Relaxed structures: Pd9AgBi2

Hydrostatic pressure was applied to Pd9AgBi2. The atoms and the lattice relaxed at each pressure.

Pd9AgBi2 (P4/mmm), relaxed in PBEsol:
{"group": "P4/mmm", "cell": {"a": 4.014, "c": 12.055}, "sites": [["Ag", "1c", 0.5, 0.5, 0], ["Bi", "2h", 0.5, 0.5, 0.3226], ["Pd", "1a", 0, 0, 0], ["Pd", "2e", 0, 0.5, 0.5], ["Pd", "2g", 0, 0, 0.3352], ["Pd", "4i", 0, 0.5, 0.1604]]}

Pd9AgBi2 (P4/mmm), relaxed in r2SCAN+SOC:
{"group": "P4/mmm", "cell": {"a": 4.053, "c": 12.141}, "sites": [["Ag", "1c", 0.5, 0.5, 0], ["Bi", "2h", 0.5, 0.5, 0.3219], ["Pd", "1a", 0, 0, 0], ["Pd", "2e", 0, 0.5, 0.5], ["Pd", "2g", 0, 0, 0.3357], ["Pd", "4i", 0, 0.5, 0.1607]]}

Pd9AgBi2 (P4/mmm), relaxed in HSE06:
{"group": "P4/mmm", "cell": {"a": 4.055, "c": 12.089}, "sites": [["Ag", "1c", 0.5, 0.5, 0], ["Bi", "2h", 0.5, 0.5, 0.3224], ["Pd", "1a", 0, 0, 0], ["Pd", "2e", 0, 0.5, 0.5], ["Pd", "2g", 0, 0, 0.3359], ["Pd", "4i", 0, 0.5, 0.1636]]}

Pd9AgBi2 (P4/mmm), at 2 GPa, relaxed in r2SCAN:
{"group": "P4/mmm", "cell": {"a": 4.039, "c": 12.062}, "sites": [["Ag", "1c", 0.5, 0.5, 0], ["Bi", "2h", 0.5, 0.5, 0.3225], ["Pd", "1a", 0, 0, 0], ["Pd", "2e", 0, 0.5, 0.5], ["Pd", "2g", 0, 0, 0.3352], ["Pd", "4i", 0, 0.5, 0.1609]]}

Pd9AgBi2 (P4/mmm), at 2 GPa, relaxed in PBEsol:
{"group": "P4/mmm", "cell": {"a": 3.999, "c": 12.005}, "sites": [["Ag", "1c", 0.5, 0.5, 0], ["Bi", "2h", 0.5, 0.5, 0.3228], ["Pd", "1a", 0, 0, 0], ["Pd", "2e", 0, 0.5, 0.5], ["Pd", "2g", 0, 0, 0.3351], ["Pd", "4i", 0, 0.5, 0.1604]]}

Pd9AgBi2 (P4/mmm), at 2 GPa, relaxed in r2SCAN+SOC:
{"group": "P4/mmm", "cell": {"a": 4.036, "c": 12.083}, "sites": [["Ag", "1c", 0.5, 0.5, 0], ["Bi", "2h", 0.5, 0.5, 0.3223], ["Pd", "1a", 0, 0, 0], ["Pd", "2e", 0, 0.5, 0.5], ["Pd", "2g", 0, 0, 0.3354], ["Pd", "4i", 0, 0.5, 0.1607]]}

Pd9AgBi2 (P4/mmm), at 2 GPa, relaxed in HSE06:
{"group": "P4/mmm", "cell": {"a": 4.037, "c": 12.033}, "sites": [["Ag", "1c", 0.5, 0.5, 0], ["Bi", "2h", 0.5, 0.5, 0.3227], ["Pd", "1a", 0, 0, 0], ["Pd", "2e", 0, 0.5, 0.5], ["Pd", "2g", 0, 0, 0.3358], ["Pd", "4i", 0, 0.5, 0.1634]]}

Pd9AgBi2 (P4/mmm), at 4 GPa, relaxed in r2SCAN:
{"group": "P4/mmm", "cell": {"a": 4.023, "c": 12.01}, "sites": [["Ag", "1c", 0.5, 0.5, 0], ["Bi", "2h", 0.5, 0.5, 0.3228], ["Pd", "1a", 0, 0, 0], ["Pd", "2e", 0, 0.5, 0.5], ["Pd", "2g", 0, 0, 0.335], ["Pd", "4i", 0, 0.5, 0.1609]]}

Pd9AgBi2 (P4/mmm), at 4 GPa, relaxed in PBEsol:
{"group": "P4/mmm", "cell": {"a": 3.984, "c": 11.957}, "sites": [["Ag", "1c", 0.5, 0.5, 0], ["Bi", "2h", 0.5, 0.5, 0.3231], ["Pd", "1a", 0, 0, 0], ["Pd", "2e", 0, 0.5, 0.5], ["Pd", "2g", 0, 0, 0.3349], ["Pd", "4i", 0, 0.5, 0.1605]]}

Pd9AgBi2 (P4/mmm), at 4 GPa, relaxed in r2SCAN+SOC:
{"group": "P4/mmm", "cell": {"a": 4.02, "c": 12.03}, "sites": [["Ag", "1c", 0.5, 0.5, 0], ["Bi", "2h", 0.5, 0.5, 0.3226], ["Pd", "1a", 0, 0, 0], ["Pd", "2e", 0, 0.5, 0.5], ["Pd", "2g", 0, 0, 0.3352], ["Pd", "4i", 0, 0.5, 0.1608]]}

Pd9AgBi2 (P4/mmm), at 4 GPa, relaxed in HSE06:
{"group": "P4/mmm", "cell": {"a": 4.021, "c": 11.98}, "sites": [["Ag", "1c", 0.5, 0.5, 0], ["Bi", "2h", 0.5, 0.5, 0.323], ["Pd", "1a", 0, 0, 0], ["Pd", "2e", 0, 0.5, 0.5], ["Pd", "2g", 0, 0, 0.3356], ["Pd", "4i", 0, 0.5, 0.1633]]}

Pd9AgBi2 (P4/mmm), at 6 GPa, relaxed in r2SCAN:
{"group": "P4/mmm", "cell": {"a": 4.008, "c": 11.962}, "sites": [["Ag", "1c", 0.5, 0.5, 0], ["Bi", "2h", 0.5, 0.5, 0.323], ["Pd", "1a", 0, 0, 0], ["Pd", "2e", 0, 0.5, 0.5], ["Pd", "2g", 0, 0, 0.3348], ["Pd", "4i", 0, 0.5, 0.1609]]}

Pd9AgBi2 (P4/mmm), at 6 GPa, relaxed in PBEsol:
{"group": "P4/mmm", "cell": {"a": 3.971, "c": 11.912}, "sites": [["Ag", "1c", 0.5, 0.5, 0], ["Bi", "2h", 0.5, 0.5, 0.3233], ["Pd", "1a", 0, 0, 0], ["Pd", "2e", 0, 0.5, 0.5], ["Pd", "2g", 0, 0, 0.3348], ["Pd", "4i", 0, 0.5, 0.1605]]}

Pd9AgBi2 (P4/mmm), at 6 GPa, relaxed in r2SCAN+SOC:
{"group": "P4/mmm", "cell": {"a": 4.005, "c": 11.98}, "sites": [["Ag", "1c", 0.5, 0.5, 0], ["Bi", "2h", 0.5, 0.5, 0.3228], ["Pd", "1a", 0, 0, 0], ["Pd", "2e", 0, 0.5, 0.5], ["Pd", "2g", 0, 0, 0.335], ["Pd", "4i", 0, 0.5, 0.1608]]}

Pd9AgBi2 (P4/mmm), at 6 GPa, relaxed in HSE06:
{"group": "P4/mmm", "cell": {"a": 4.006, "c": 11.93}, "sites": [["Ag", "1c", 0.5, 0.5, 0], ["Bi", "2h", 0.5, 0.5, 0.3232], ["Pd", "1a", 0, 0, 0], ["Pd", "2e", 0, 0.5, 0.5], ["Pd", "2g", 0, 0, 0.3354], ["Pd", "4i", 0, 0.5, 0.1632]]}

Pd9AgBi2 (P4/mmm), at 8 GPa, relaxed in r2SCAN:
{"group": "P4/mmm", "cell": {"a": 3.994, "c": 11.916}, "sites": [["Ag", "1c", 0.5, 0.5, 0], ["Bi", "2h", 0.5, 0.5, 0.3232], ["Pd", "1a", 0, 0, 0], ["Pd", "2e", 0, 0.5, 0.5], ["Pd", "2g", 0, 0, 0.3347], ["Pd", "4i", 0, 0.5, 0.161]]}

Pd9AgBi2 (P4/mmm), at 8 GPa, relaxed in PBEsol:
{"group": "P4/mmm", "cell": {"a": 3.958, "c": 11.87}, "sites": [["Ag", "1c", 0.5, 0.5, 0], ["Bi", "2h", 0.5, 0.5, 0.3235], ["Pd", "1a", 0, 0, 0], ["Pd", "2e", 0, 0.5, 0.5], ["Pd", "2g", 0, 0, 0.3346], ["Pd", "4i", 0, 0.5, 0.1606]]}

Pd9AgBi2 (P4/mmm), at 8 GPa, relaxed in r2SCAN+SOC:
{"group": "P4/mmm", "cell": {"a": 3.991, "c": 11.933}, "sites": [["Ag", "1c", 0.5, 0.5, 0], ["Bi", "2h", 0.5, 0.5, 0.323], ["Pd", "1a", 0, 0, 0], ["Pd", "2e", 0, 0.5, 0.5], ["Pd", "2g", 0, 0, 0.3349], ["Pd", "4i", 0, 0.5, 0.1608]]}

Pd9AgBi2 (P4/mmm), at 8 GPa, relaxed in HSE06:
{"group": "P4/mmm", "cell": {"a": 3.991, "c": 11.883}, "sites": [["Ag", "1c", 0.5, 0.5, 0], ["Bi", "2h", 0.5, 0.5, 0.3234], ["Pd", "1a", 0, 0, 0], ["Pd", "2e", 0, 0.5, 0.5], ["Pd", "2g", 0, 0, 0.3352], ["Pd", "4i", 0, 0.5, 0.1631]]}
